Computed properties of ZnSc2N2F2 (F-43m)

This crystal was derived from MgAl2N2F2 (F-43m; itself made from MgCr2O4 by substitution) by replacing Al by Sc, then replacing Mg by Zn.

Structure relaxed by PBE in the program VASP. Also run on that structure: the hybrid HSEsol (VASP). Relaxed separately: the machine-learned potential SevenNet-0.

Computing times, on virtual CPUs of a shared server
Method | k-points | One run
PBE (VASP) | 5×5×5 | 3.8 min on 1 CPU
HSEsol (VASP) | 3×3×3 | 3.9 min on 12 CPUs
SevenNet-0 | n/a | under 1 s on 1 CPU
One run is the wall time to compute the 14-atom cell from scratch, at fixed geometry with those k-points, plus any analysis of its bands, orbitals and charges, which differs between methods.

data_ZnSc2N2F2
_symmetry_space_group_name_H-M 'F-43m'
_symmetry_Int_Tables_number 216
_cell_length_a 9.087
_cell_length_b 9.087
_cell_length_c 9.087
_cell_angle_alpha 90
_cell_angle_beta 90
_cell_angle_gamma 90
loop_
_atom_site_label
_atom_site_fract_x
_atom_site_fract_y
_atom_site_fract_z
N1 0.1359 0.1359 0.8641
F1 0.1184 0.1184 0.3816
Zn1 0 0 0
Zn2 0.25 0.25 0.25
Sc1 0.1366 0.1366 0.6366

Sc has 3 F at 2.33 and 3 N at 2.07 Å.

Property | Method and value
Band gap (eV) | PBE gives 0.44, HSEsol gives 1.48
Formation energy (eV/atom) | PBE gives −1.845, SevenNet-0 gives −1.951
Volume per atom (Å³) | PBE gives 13.40, SevenNet-0 gives 13.83
Bulk modulus (GPa) | PBE gives 98, SevenNet-0 gives 107
Harmonic-mean electron mass (m_e) | PBE gives 0.239
Shear modulus (GPa) | PBE gives 37, SevenNet-0 gives 26
Debye temperature from elasticity (K) | PBE gives 433, SevenNet-0 gives 368

In PBE the gap is indirect; the valence edge is mainly N p and Sc d.

At 0 K, PBE finds no imaginary vibration at the zone centre.